Trigonal Ag2Cu2In from first principles

The starting structure is that of Ag4In (R-3m), with half of the Ag replaced by Cu in one ordered arrangement.

Our DFT code relaxed the cell in r2SCAN, with our DFT code's soft PAW datasets, plane waves to 500 eV, Gaussian smearing of 0.1 eV. A copy was also relaxed with PBEsol (our DFT code) and the machine-learned potential PET-OMat-S.

Computing times, on virtual CPUs of a shared AMD EPYC server
Method | k-points | One run
r2SCAN (our DFT code) | 15×15×15 | 2.5 min on 2 CPUs
r2SCAN (VASP) | 15×15×15 | not given
PBEsol (our DFT code) | 15×15×15 | 2.1 min on 1 CPU
r2SCAN+D3(BJ)-ATM (our DFT code) | 15×15×15 | 1.9 min on 1 CPU
HSE06 (our DFT code) | 14×14×14 | 2.7 min on 16 CPUs
HSE12s (our DFT code) | 14×14×14 | 2.5 min on 16 CPUs
PET-OMat-S | n/a | under 1 s on 1 CPU
One run is the wall time to compute the 5-atom cell from scratch, at fixed geometry with those k-points, plus any analysis of its bands, orbitals and charges, which differs between methods.

The density of states is a broadened average over interpolated bands, and can be 20% or more from the value at the Fermi level itself.

The crystal is trigonal, R-3m (No. 166, hexagonal axes), with a = 2.928 Å, c = 33.296 Å. Its sites are Cu 6c (0, 0, 0.1935); Ag 6c (0, 0, 0.4106); In 3a (0, 0, 0).

At 0 K, PET-OMat-S finds it unstable, with imaginary vibration in a supercell of 80 atoms (down to 32i cm⁻¹). In r2SCAN it is unstable against its elements.

Property | r2SCAN | PBEsol | PET-OMat-S
Formation energy (eV/atom) | 0.174 | 0.164 | 0.151
Volume per atom (Å³) | 16.48 | 15.99 | 16.91
Bulk modulus (GPa) | n/a | 102 | 81
Density of states at E_F (states/eV per atom) | 0.27 | 0.28 | n/a
Highest phonon at Γ (cm⁻¹) | n/a | 235 | 220

It has no band gap in r2SCAN. It has none in HSE06 or HSE12s either.